Tetragonal Rh3Ga2Al from first principles

This crystal was built from Co3Ga2Al (P4/mmm) by replacing Co by Rh.

How was it computed?
Our DFT code relaxed the cell in PBEsol, with our DFT code's soft PAW datasets, plane waves to 420 eV, Gaussian smearing of 0.1 eV. A copy was also relaxed with the hybrid HSE06 (our DFT code), the machine-learned potential PET-OMat-S and BEEF-vdW (VASP).

Computing times, on virtual CPUs of a shared AMD EPYC server
Method | k-points | One run
PBEsol (our DFT code) | 13×13×5 | 26 s on 1 CPU
BEEF-vdW (VASP) | 13×13×5 | not given
r2SCAN (our DFT code) | 13×13×5 | 21 s on 1 CPU
HSE06 (our DFT code) | 11×11×4 | 48 s on 4 CPUs
PET-OMat-S | n/a | under 1 s on 1 CPU
One run is the wall time to compute the 6-atom cell from scratch, at fixed geometry with those k-points, plus any analysis of its bands, orbitals and charges, which differs between methods.

HSE06 tends to make a metal's bands too wide and its moments too large, so a GGA is often nearer to measurement. BEEF-vdW is a GGA with nonlocal correlation for dispersion forces, fitted with surface chemistry in mind. The density of states is a broadened average over interpolated bands, and can be 20% or more from the value at the Fermi level itself.

Where are the atoms?
The crystal is tetragonal (P4/mmm). Its primitive cell in fractional coordinates:
a, b, c = 2.986, 2.986, 8.961 Å; α, β, γ = 90°, 90°, 90°
Al 0.5 0.5 0.5
Rh 0 0 0
Rh 0 0 0.3346
Rh 0 0 0.6654
Ga 0.5 0.5 0.1677
Ga 0.5 0.5 0.8323

What does the calculation predict?
Property | Method and value
Formation energy (eV/atom) | PBEsol gives −0.836, HSE06 gives −1.073, PET-OMat-S gives −0.801, BEEF-vdW gives −0.806
Volume per atom (Å³) | PBEsol gives 13.32, HSE06 gives 13.34, PET-OMat-S gives 13.85, BEEF-vdW gives 13.96
Bulk modulus (GPa) | PBEsol gives 212, HSE06 gives 215, PET-OMat-S gives 180
Density of states at E_F (states/eV per atom) | PBEsol gives 0.39, HSE06 gives 0.22, BEEF-vdW gives 0.42
Shear modulus (GPa) | PBEsol gives 82, HSE06 gives 92, PET-OMat-S gives 66
Debye temperature from elasticity (K) | PBEsol gives 405, HSE06 gives 429, PET-OMat-S gives 368
Highest phonon at Γ (cm⁻¹) | PBEsol gives 350, HSE06 gives 358, PET-OMat-S gives 323, BEEF-vdW gives 335

It has no band gap in PBEsol, and the states at the Fermi level are mainly Rh d. It has none in HSE06 either.

What is known of its stability?
At 0 K, PBEsol finds no imaginary vibration at the zone centre.